Relaxed structures: Y2PtZn

In Y2PtZn, one Zn atom in 8 was replaced by Al or In. All runs used one cell of 32 atoms, in which the atoms and the lattice relaxed.

Y2PtZn (P4/mmm), relaxed in PBE:
{"group": "P4/mmm", "cell": {"a": 3.554, "c": 7.008}, "sites": [["Pt", "1d", 0.5, 0.5, 0.5], ["Y", "2g", 0, 0, 0.259], ["Zn", "1c", 0.5, 0.5, 0]]}

Y2PtZn (P4/mmm), relaxed in r2SCAN:
{"group": "P4/mmm", "cell": {"a": 3.537, "c": 6.968}, "sites": [["Pt", "1d", 0.5, 0.5, 0.5], ["Y", "2g", 0, 0, 0.2585], ["Zn", "1c", 0.5, 0.5, 0]]}

Al substituting for Zn in Y2PtZn (P4/mmm), 1 in 8, relaxed in PBE:
{"group": "I4/mmm", "cell": {"a": 10.063, "c": 14.024}, "sites": [["Al", "2a", 0, 0, 0], ["Pt", "4d", 0, 0.5, 0.25], ["Pt", "4e", 0, 0, 0.2458], ["Pt", "8f", 0.25, 0.25, 0.25], ["Y", "16n", 0, 0.2494, 0.3705], ["Y", "16n", 0, 0.2517, 0.1301], ["Zn", "2b", 0, 0, 0.5], ["Zn", "4c", 0, 0.5, 0], ["Zn", "8h", 0.2493, 0.2493, 0]]}

Al substituting for Zn in Y2PtZn (P4/mmm), 1 in 8, relaxed in r2SCAN:
{"group": "I4/mmm", "cell": {"a": 10.017, "c": 13.955}, "sites": [["Al", "2a", 0, 0, 0], ["Pt", "4d", 0, 0.5, 0.25], ["Pt", "4e", 0, 0, 0.2456], ["Pt", "8f", 0.25, 0.25, 0.25], ["Y", "16n", 0, 0.2493, 0.3708], ["Y", "16n", 0, 0.2522, 0.1303], ["Zn", "2b", 0, 0, 0.5], ["Zn", "4c", 0, 0.5, 0], ["Zn", "8h", 0.2491, 0.2491, 0]]}

In substituting for Zn in Y2PtZn (P4/mmm), 1 in 8, relaxed in PBE:
{"group": "I4/mmm", "cell": {"a": 10.077, "c": 14.118}, "sites": [["In", "2a", 0, 0, 0], ["Pt", "4d", 0, 0.5, 0.25], ["Pt", "4e", 0, 0, 0.2494], ["Pt", "8f", 0.25, 0.25, 0.25], ["Y", "16n", 0, 0.2487, 0.3714], ["Y", "16n", 0, 0.2547, 0.1328], ["Zn", "2b", 0, 0, 0.5], ["Zn", "4c", 0, 0.5, 0], ["Zn", "8h", 0.2493, 0.2493, 0]]}

In substituting for Zn in Y2PtZn (P4/mmm), 1 in 8, relaxed in r2SCAN:
{"group": "I4/mmm", "cell": {"a": 10.031, "c": 14.039}, "sites": [["In", "2a", 0, 0, 0], ["Pt", "4d", 0, 0.5, 0.25], ["Pt", "4e", 0, 0, 0.2492], ["Pt", "8f", 0.25, 0.25, 0.25], ["Y", "16n", 0, 0.2487, 0.3716], ["Y", "16n", 0, 0.2549, 0.1326], ["Zn", "2b", 0, 0, 0.5], ["Zn", "4c", 0, 0.5, 0], ["Zn", "8h", 0.2493, 0.2493, 0]]}
